Relaxed structures: Nb3Al

In Nb3Al, one Al atom in 8 was replaced by Fe or Zn. All runs used one cell of 32 atoms, in which the atoms and the lattice relaxed.

Fe substituting for Al in Nb3Al (Pm-3n), 1 in 8, relaxed in PBEsol (VASP):
{"group": "Im-3", "cell": {"a": 10.247}, "sites": [["Al", "6b", 0, 0, 0.5], ["Al", "8c", 0.25, 0.25, 0.25], ["Fe", "2a", 0, 0, 0], ["Nb", "24g", 0, 0.1229, 0.2465], ["Nb", "24g", 0, 0.3742, 0.2498]]}

Zn substituting for Al in Nb3Al (Pm-3n), 1 in 8, relaxed in PBEsol (VASP):
{"group": "Im-3", "cell": {"a": 10.272}, "sites": [["Al", "6b", 0, 0, 0.5], ["Al", "8c", 0.25, 0.25, 0.25], ["Nb", "24g", 0, 0.1255, 0.2503], ["Nb", "24g", 0, 0.3733, 0.2503], ["Zn", "2a", 0, 0, 0]]}
